Ta4CrW3N8 (P3m1)

Ta4CrW3N8 was modelled from TaWN2 (P-6m2; itself made from TaN by substitution) by replacing 25% of the W by Cr in an ordered pattern.

Method
VASP relaxed the cell in PBEsol, with PBE PAW potentials (N, Cr_pv, Ta_pv, W_sv), a 520 eV cutoff, Gaussian smearing of 0.1 eV. That geometry also served for MS2 (VASP). A copy was also relaxed with the machine-learned potential PET-OMat-S.

Computing times, on virtual CPUs of a shared server
Method | k-points | One run
PBEsol (VASP) | 6×6×6 | 4.3 min on 6 CPUs
MS2 (VASP) | 6×6×6 | 10 min on 8 CPUs
PET-OMat-S | n/a | under 1 s on 1 CPU
One run is the wall time to compute the 16-atom cell from scratch, at fixed geometry with those k-points, plus any analysis of its bands, orbitals and charges, which differs between methods.

The density of states is a broadened average over interpolated bands, and can be 20% or more from the value at the Fermi level itself. The spins were started parallel, and another order may lie lower.

Structure
data_Ta4CrW3N8
_symmetry_space_group_name_H-M 'P3m1'
_symmetry_Int_Tables_number 156
_cell_length_a 5.772
_cell_length_b 5.772
_cell_length_c 5.669
_cell_angle_alpha 90
_cell_angle_beta 90
_cell_angle_gamma 120
loop_
_atom_site_label
_atom_site_fract_x
_atom_site_fract_y
_atom_site_fract_z
N1 0.3333 0.6667 0.2416
N2 0.339 0.1695 0.2503
N3 0.3333 0.6667 0.7614
N4 0.3355 0.1677 0.7525
Ta1 0 0 0.4954
Ta2 0.5021 0.0043 0.5015
Cr1 0 0 0.9848
W1 0.5001 0.0002 0.0014

Properties
Property | Method and value
Formation energy (eV/atom) | PBEsol gives −0.864, PET-OMat-S gives −0.725
Spin moment per atom (μB) | PBEsol gives 0.15, MS2 gives 0.15
Volume per atom (Å³) | PBEsol gives 10.22, PET-OMat-S gives 10.46
Density of states within 0.4 eV of E_F (states/eV per atom) | PBEsol gives 0.33, MS2 gives 0.25

It has no band gap in PBEsol, and the states at the Fermi level are mainly Cr d, W d and Ta d.

Stability
At 0 K, PET-OMat-S finds it unstable, with imaginary vibration at the zone centre (down to 94i cm⁻¹). Its PBEsol energy of mixing from TaWN2 and TaCrN2 in the P-6m2 structure is −42 meV/atom.